Relaxed structures: In2Al3P2As3

One point defect at a time was put into In2Al3P2As3: Al-on-P antisite (next to 4 Al); As-on-P antisite (next to 4 Al). The perfect cell has 30 atoms. Its lattice was held, and the atoms relaxed.

In2Al3P2As3 (Imm2), relaxed in r2SCAN (VASP):
{"group": "Imm2", "cell": {"a": 4.064, "b": 4.075, "c": 28.884}, "sites": [["Al", "2b", 0, 0.5, 0.1987], ["Al", "2b", 0, 0.5, 0.6086], ["Al", "2b", 0, 0.5, 0.7953], ["As", "2a", 0, 0, 0.5611], ["As", "2a", 0, 0, 0.7471], ["As", "2a", 0, 0, 0.9487], ["In", "2b", 0, 0.5, 0.0045], ["In", "2b", 0, 0.5, 0.3927], ["P", "2a", 0, 0, 0.1537], ["P", "2a", 0, 0, 0.3396]]}

A neutral Al-on-P antisite (next to 4 Al) in In2Al3P2As3 (Imm2), 30-atom cell, relaxed in r2SCAN (VASP):
30
Lattice="4.0745 4.0636 0 4.0745 -8.1272 0 -2.0373 -2.0318 -14.4422" pbc="T T T"
In 2.037 -6.095 -14.351
In 2.007 -2.017 -14.315
In 2.067 2.017 -14.315
As 2.056 -8.125 -12.702
As 2.018 -4.066 -12.702
As 2.037 0 -12.64
Al 4.075 -4.064 -11.361
Al 4.058 -7.932 -11.269
Al 0.016 -4.259 -11.269
P 3.964 -5.983 -9.993
P 4.186 -2.144 -9.993
Al 0 -2.032 -10.008
Al 5.935 -6.083 -8.738
Al 2.214 -2.044 -8.738
Al 2.037 -6.095 -8.638
As 6.111 -4.078 -7.277
As 2.038 -4.049 -7.277
As 2.037 0 -7.322
Al 4.075 -4.064 -5.889
Al 0.009 -0.022 -5.91
Al 4.066 0.022 -5.91
P 4.075 -6.107 -4.636
P 4.074 -2.02 -4.636
P 4.075 2.032 -4.62
In 6.106 -6.088 -3.107
In 2.043 -2.039 -3.107
In 6.112 -2.032 -3.105
As 2.017 -4.063 -1.482
As 6.132 -4.064 -1.482
As 2.037 0 -1.505

A neutral Al-on-P antisite (next to 4 Al) in In2Al3P2As3 (Imm2), 30-atom cell, relaxed in PBEsol (VASP):
30
Lattice="4.073 4.0625 0 4.073 -8.1249 0 -2.0365 -2.0312 -14.3977" pbc="T T T"
In 2.037 -6.094 -14.314
In 2.003 -2.012 -14.274
In 2.07 2.012 -14.274
As 2.063 -8.124 -12.673
As 2.01 -4.063 -12.673
As 2.037 0 -12.6
Al 4.073 -4.062 -11.342
Al 4.056 -7.927 -11.228
Al 0.017 -4.261 -11.228
P 3.953 -5.971 -9.962
P 4.193 -2.154 -9.962
Al 0 -2.031 -9.979
Al 5.931 -6.08 -8.719
Al 2.215 -2.045 -8.719
Al 2.037 -6.094 -8.598
As 2.037 0 -7.306
As 6.111 -4.084 -7.249
As 2.035 -4.041 -7.249
Al 4.073 -4.062 -5.863
Al 0.013 -0.024 -5.885
Al 4.06 0.024 -5.885
P 4.074 -6.106 -4.615
P 4.073 -2.018 -4.615
P 4.073 2.031 -4.595
In 6.102 -6.084 -3.097
In 2.044 -2.041 -3.097
In 6.11 -2.031 -3.096
As 2.013 -4.063 -1.478
As 6.133 -4.062 -1.478
As 2.037 0 -1.506

A neutral As-on-P antisite (next to 4 Al) in In2Al3P2As3 (Imm2), 30-atom cell, relaxed in r2SCAN (VASP):
30
Lattice="4.0745 4.0636 0 4.0745 -8.1272 0 -2.0373 -2.0318 -14.4422" pbc="T T T"
In 2.037 -6.095 -14.335
In 2.029 -2.039 -14.321
In 2.045 2.039 -14.321
As 2.028 -8.117 -12.695
As 2.047 -4.074 -12.695
As 2.037 0 -12.705
Al 4.073 -8.078 -11.344
Al 0.002 -4.113 -11.344
Al 4.075 -4.064 -11.308
P 4.063 -6.083 -10.001
As 0 -2.032 -10.004
P 4.086 -2.044 -10.001
Al 2.037 -6.095 -8.698
Al 6.065 -6.094 -8.665
Al 2.084 -2.033 -8.665
As 2.045 -4.072 -7.288
As 6.104 -4.055 -7.288
As 2.037 0 -7.279
Al 4.075 -4.064 -5.894
Al -0.004 -0.005 -5.901
Al 4.078 0.005 -5.901
P 4.076 -6.099 -4.627
P 4.073 -2.029 -4.627
P 4.075 2.032 -4.626
In 2.036 -2.031 -3.099
In 6.112 -2.032 -3.1
In 2.039 2.031 -3.099
As 2.03 -4.063 -1.488
As 6.119 -4.064 -1.488
As 2.037 0 -1.49

A neutral As-on-P antisite (next to 4 Al) in In2Al3P2As3 (Imm2), 30-atom cell, relaxed in PBEsol (VASP):
30
Lattice="4.073 4.0625 0 4.073 -8.1249 0 -2.0365 -2.0312 -14.3977" pbc="T T T"
In 2.037 -6.094 -14.296
In 2.028 -2.038 -14.281
In 2.045 2.038 -14.281
As 2.026 -8.114 -12.665
As 2.047 -4.074 -12.665
As 2.037 0 -12.675
Al 4.071 -8.073 -11.312
Al 0.002 -4.115 -11.312
Al 4.073 -4.062 -11.274
P 4.06 -6.081 -9.972
As 0 -2.031 -9.975
P 4.086 -2.044 -9.972
Al 2.037 -6.094 -8.674
Al 6.06 -6.093 -8.639
Al 2.086 -2.032 -8.639
As 2.044 -4.072 -7.262
As 6.102 -4.053 -7.262
As 2.037 0 -7.252
Al 4.073 -4.062 -5.867
Al -0.004 -0.006 -5.875
Al 4.077 0.006 -5.875
P 4.075 -6.097 -4.604
P 4.071 -2.028 -4.604
P 4.073 2.031 -4.603
In 2.035 -2.031 -3.09
In 6.11 -2.031 -3.091
In 2.038 2.031 -3.09
As 2.029 -4.062 -1.485
As 6.117 -4.063 -1.485
As 2.037 0 -1.488
